Relaxed structures: TiPtSe2Te2

The amount of Bi in TiPtSe2Te2 was varied, by putting it in place of one Te atom (site 2 of 4) in cells of 36 and 12 atoms. In each cell the atoms and the lattice relaxed.

TiPtSe2Te2 (P3m1), relaxed in PBE+D3(BJ) (GPAW):
{"group": "P3m1", "cell": {"a": 3.777, "c": 22.156}, "sites": [["Pt", "1b", "1/3", "2/3", 0.5129], ["Pt", "1b", "1/3", "2/3", 0.7435], ["Se", "1c", "2/3", "1/3", 0.0565], ["Se", "1c", "2/3", "1/3", 0.3267], ["Se", "1c", "2/3", "1/3", 0.5722], ["Se", "1c", "2/3", "1/3", 0.8033], ["Te", "1a", 0, 0, 0.1852], ["Te", "1a", 0, 0, 0.4463], ["Te", "1a", 0, 0, 0.678], ["Te", "1a", 0, 0, 0.9163], ["Ti", "1b", "1/3", "2/3", 0.2638], ["Ti", "1b", "1/3", "2/3", 0.9954]]}

Bi substituting for Te (site 2 of 4) in TiPtSe2Te2 (P3m1), 8.33% Bi, relaxed in PBE+D3(BJ) (GPAW) (doubtful):
{"group": "P31m", "cell": {"a": 6.544, "c": 22.185}, "sites": [["Bi", "1a", 0, 0, 0.4405], ["Pt", "3c", 0, 0.3334, 0.515], ["Pt", "3c", 0, 0.3338, 0.7432], ["Se", "3c", 0, 0.6667, 0.0561], ["Se", "3c", 0, 0.6675, 0.3258], ["Se", "3c", 0, 0.6681, 0.8028], ["Se", "3c", 0, 0.6775, 0.5746], ["Te", "1a", 0, 0, 0.1845], ["Te", "1a", 0, 0, 0.6771], ["Te", "1a", 0, 0, 0.9161], ["Te", "2b", "1/3", "2/3", 0.1845], ["Te", "2b", "1/3", "2/3", 0.449], ["Te", "2b", "1/3", "2/3", 0.6779], ["Te", "2b", "1/3", "2/3", 0.9162], ["Ti", "3c", 0, 0.3334, 0.9951], ["Ti", "3c", 0, 0.3336, 0.2629]]}

Bi substituting for Te (site 2 of 4) in TiPtSe2Te2 (P3m1), 25% Bi, relaxed in PBE+D3(BJ) (GPAW):
12
Lattice="3.7563 0 0 -1.8782 3.2531 0 0 0 22.4381" pbc="T T T"
Se 1.878 1.084 1.244
Te 0 0 4.101
Ti 0 2.169 5.846
Se 1.878 1.084 7.261
Bi 0 0 9.945
Pt 0 2.169 11.644
Se 1.878 1.084 12.955
Te 0 0 15.225
Pt 0 2.169 16.713
Se 1.878 1.084 18.038
Te 0 0 20.558
Ti 0 2.169 22.317
